GeWS3Se (P3m1)

This crystal was modelled from SnMoS3Se (P3m1; itself made from SnS2 by substitution) by replacing Mo by W, then replacing Sn by Ge.

Method
The geometry is from rev-vdW-DF2 (VASP, 500 eV cutoff) under symmetry constraints.

Computing times, on virtual CPUs of a shared server
Method | k-points | One run
rev-vdW-DF2 (VASP) | 12×12×3 | 2.2 min on 2 CPUs
One run is the wall time to compute the 6-atom cell from scratch, at fixed geometry with those k-points, plus any analysis of its bands, orbitals and charges, which differs between methods.

A machine-learned potential finds that this structure, once disturbed, distorts and gains at least 60 meV per atom. The density of states is a broadened average over interpolated bands, and can be 20% or more from the value at the Fermi level itself. The formation energy's elemental references include the S8 molecule.

Structure
data_GeWS3Se
_symmetry_space_group_name_H-M 'P3m1'
_symmetry_Int_Tables_number 156
_cell_length_a 3.383
_cell_length_b 3.383
_cell_length_c 11.907
_cell_angle_alpha 90
_cell_angle_beta 90
_cell_angle_gamma 120
loop_
_atom_site_label
_atom_site_fract_x
_atom_site_fract_y
_atom_site_fract_z
S1 0.6667 0.3333 0.751
S2 0.3333 0.6667 0.2468
S3 0 0 0.9982
Se1 0 0 0.4985
W1 0.6667 0.3333 0.1226
Ge1 0.3333 0.6667 0.633

Properties
Method | Formation energy (eV/atom) | Volume per atom (Å³) | Density of states at E_F (states/eV per atom)
rev-vdW-DF2 | −0.394 | 19.67 | 0.35

It has no band gap in rev-vdW-DF2, and the states at the Fermi level are mainly W d, S p and Se p.